Relaxed structures: InAl3STe5

Hydrostatic pressure was applied to InAl3STe5. The atoms and the lattice relaxed at each pressure.

InAl3STe5 (Cm), at 1.5 GPa, relaxed in r2SCAN+rVV10:
{"group": "Cm", "cell": {"a": 19.874, "b": 4.099, "c": 7.02, "beta": 98.69}, "sites": [["Al", "2a", 0.0971, 0, 0.1441], ["Al", "2a", 0.1173, 0.5, 0.6626], ["Al", "2a", 0.4129, 0.5, 0.7968], ["In", "2a", 0.399, 0, 0.2758], ["S", "2a", 0.4852, 0.5, 0.1106], ["Te", "2a", 0.1678, 0.5, 0.0289], ["Te", "2a", 0.1683, 0, 0.5], ["Te", "2a", 0.3295, 0.5, 0.4423], ["Te", "2a", 0.3338, 0, 0.8989], ["Te", "2a", 0.4892, 0, 0.6399]]}

InAl3STe5 (Cm), at 1.5 GPa, relaxed in rVV10:
{"group": "Cm", "cell": {"a": 20.0, "b": 4.177, "c": 7.133, "beta": 99.93}, "sites": [["Al", "2a", 0.0988, 0, 0.1368], ["Al", "2a", 0.118, 0.5, 0.6561], ["Al", "2a", 0.4143, 0.5, 0.8039], ["In", "2a", 0.3939, 0, 0.2823], ["S", "2a", 0.487, 0.5, 0.1099], ["Te", "2a", 0.1695, 0, 0.498], ["Te", "2a", 0.1703, 0.5, 0.0251], ["Te", "2a", 0.3257, 0.5, 0.4495], ["Te", "2a", 0.3335, 0, 0.8983], ["Te", "2a", 0.4889, 0, 0.6401]]}

InAl3STe5 (Cm), at 3 GPa, relaxed in r2SCAN+rVV10:
{"group": "Cm", "cell": {"a": 19.499, "b": 4.055, "c": 6.965, "beta": 98.15}, "sites": [["Al", "2a", 0.0896, 0, 0.2079], ["Al", "2a", 0.381, 0, 0.3324], ["Al", "2a", 0.4021, 0.5, 0.852], ["In", "2a", 0.0993, 0.5, 0.7294], ["S", "2a", 0.0161, 0, 0.8888], ["Te", "2a", 0.0109, 0.5, 0.3582], ["Te", "2a", 0.1701, 0.5, 0.1031], ["Te", "2a", 0.1716, 0, 0.5627], ["Te", "2a", 0.3295, 0.5, 0.4983], ["Te", "2a", 0.3297, 0, 0.9671]]}

InAl3STe5 (Cm), at 3 GPa, relaxed in rVV10:
{"group": "Cm", "cell": {"a": 19.581, "b": 4.125, "c": 7.067, "beta": 98.84}, "sites": [["Al", "2a", 0.089, 0, 0.2035], ["Al", "2a", 0.38, 0, 0.3359], ["Al", "2a", 0.4012, 0.5, 0.857], ["In", "2a", 0.102, 0.5, 0.726], ["S", "2a", 0.0156, 0, 0.8893], ["Te", "2a", 0.0109, 0.5, 0.3569], ["Te", "2a", 0.1712, 0.5, 0.1043], ["Te", "2a", 0.1741, 0, 0.5582], ["Te", "2a", 0.3276, 0, 0.9689], ["Te", "2a", 0.3284, 0.5, 0.5001]]}

InAl3STe5 (Cm), at 4.5 GPa, relaxed in r2SCAN+rVV10:
{"group": "Cm", "cell": {"a": 19.242, "b": 4.019, "c": 6.915, "beta": 97.91}, "sites": [["Al", "2a", 0.0911, 0, 0.2105], ["Al", "2a", 0.3799, 0, 0.3295], ["Al", "2a", 0.4015, 0.5, 0.8502], ["In", "2a", 0.0985, 0.5, 0.7321], ["S", "2a", 0.0168, 0, 0.8889], ["Te", "2a", 0.0109, 0.5, 0.3571], ["Te", "2a", 0.1726, 0.5, 0.1043], ["Te", "2a", 0.1727, 0, 0.5653], ["Te", "2a", 0.3277, 0, 0.9647], ["Te", "2a", 0.3281, 0.5, 0.4974]]}

InAl3STe5 (Cm), at 4.5 GPa, relaxed in rVV10:
{"group": "Cm", "cell": {"a": 19.322, "b": 4.084, "c": 7.011, "beta": 98.42}, "sites": [["Al", "2a", 0.0992, 0, 0.1453], ["Al", "2a", 0.1211, 0.5, 0.6678], ["Al", "2a", 0.4092, 0.5, 0.7932], ["In", "2a", 0.3996, 0, 0.2705], ["S", "2a", 0.4834, 0.5, 0.1109], ["Te", "2a", 0.1728, 0, 0.5007], ["Te", "2a", 0.1742, 0.5, 0.034], ["Te", "2a", 0.3254, 0.5, 0.4383], ["Te", "2a", 0.3262, 0, 0.8945], ["Te", "2a", 0.489, 0, 0.6448]]}
